Crystal record: Sn5C3Ge2 (R3m)

Sn5C3Ge2 was modelled from Si5C3Ge2 (R3m; itself made from SiC by substitution) by replacing Si by Sn.

PBEsol: plane-wave DFT (VASP), gave the structure
PET-OMAD-S: machine-learned potential, relaxed for itself

Computing times, on virtual CPUs of a shared server
Method | k-points | One run
PBEsol (VASP) | 10×10×10 | 4 min on 8 CPUs
PET-OMAD-S | n/a | under 1 s on 1 CPU
One run is the wall time to compute the 10-atom cell from scratch, at fixed geometry with those k-points, plus any analysis of its bands, orbitals and charges, which differs between methods.

A machine-learned potential finds that this structure, once disturbed, distorts and gains at least 62 meV per atom. The density of states is a broadened average over interpolated bands, and can be 20% or more from the value at the Fermi level itself. The formation energy's elemental references include diamond-cubic C.

Property | Method and value
Formation energy (eV/atom) | PBEsol gives 0.640, PET-OMAD-S gives 0.638
Volume per atom (Å³) | PBEsol gives 20.16, PET-OMAD-S gives 20.28
Density of states at E_F (states/eV per atom) | PBEsol gives 0.26

It has no band gap in PBEsol, and the states at the Fermi level are mainly Sn p and Ge p.

At 0 K, PET-OMAD-S finds it unstable against strain. In PBEsol it is unstable against its elements.

data_Sn5C3Ge2
_symmetry_space_group_name_H-M 'R3m'
_symmetry_Int_Tables_number 160
_cell_length_a 3.541
_cell_length_b 3.541
_cell_length_c 55.688
_cell_angle_alpha 90
_cell_angle_beta 90
_cell_angle_gamma 120
loop_
_atom_site_label
_atom_site_fract_x
_atom_site_fract_y
_atom_site_fract_z
C1 0 0 0.815
C2 0 0 0.2007
C3 0 0 0.5863
Sn1 0 0 0.0496
Sn2 0 0 0.4679
Sn3 0 0 0.8539
Sn4 0 0 0.2397
Sn5 0 0 0.6255
Ge1 0 0 0.9922
Ge2 0 0 0.4193